Crystal record: CuInSnTe4 (Imma)

CuInSnTe4 was modelled from CuInSnS4 (Imma) by replacing S by Te.

r2SCAN: meta-GGA DFT (VASP), gave the structure
PBEsol: plane-wave DFT (GPAW), relaxed for itself
MACE-MPA-0: machine-learned potential, relaxed for itself
TASK: meta-GGA DFT (VASP), at the r2SCAN geometry

Computing times, on virtual CPUs of a shared Intel Xeon server
Method | k-points | One run
r2SCAN (VASP) | 6×6×6 | not given
r2SCAN (GPAW) | 6×6×6 | 13 min on 8 CPUs
PBEsol (GPAW) | 6×6×6 | 8.6 min on 8 CPUs
TASK (VASP) | 6×6×6 | not given
HSE06 (VASP) | 4×4×4 | not given
MACE-MPA-0 | n/a | under 1 s on 1 CPU
One run is the wall time to compute the 14-atom cell from scratch, at fixed geometry with those k-points, plus any analysis of its bands, orbitals and charges, which differs between methods.

TASK is a meta-GGA for band gaps, whose exchange depends strongly on the kinetic energy density, with LDA correlation. The density of states is a broadened average over interpolated bands, and can be 20% or more from the value at the Fermi level itself.

The crystal is orthorhombic (Imma). Its primitive cell in extended XYZ format, in Å:
14
Lattice="-4.2157 4.2087 5.9922 4.2157 -4.2087 5.9922 4.2157 4.2087 -5.9922" pbc="T T T"
Te 4.216 4.192 -2.995
Te 0 0.016 8.987
Te 0 4.225 2.997
Te 4.216 -0.016 2.995
Te 2.075 2.104 0.04
Te 2.14 2.104 5.952
Te 2.14 -2.104 6.033
Te 2.075 6.313 -0.04
Cu 0 2.104 7.412
Cu 4.216 2.104 -1.42
In 0 0 0
In 0 4.209 0
Sn 2.108 2.104 2.996
Sn -2.108 2.104 2.996

Formation energy (eV/atom): r2SCAN gives −0.217, PBEsol gives −0.126, MACE-MPA-0 gives −0.189
Volume per atom (Å³): r2SCAN gives 30.38, PBEsol gives 29.36, MACE-MPA-0 gives 30.98
Bulk modulus (GPa): MACE-MPA-0 gives 44
Density of states within 0.4 eV of E_F (states/eV per atom): r2SCAN gives 0.42, PBEsol gives 0.48, TASK gives 0.36

It has no band gap in r2SCAN, and the states at the Fermi level are mainly Te p and Cu d.

At 0 K, MACE-MPA-0 finds no imaginary vibration at the zone centre.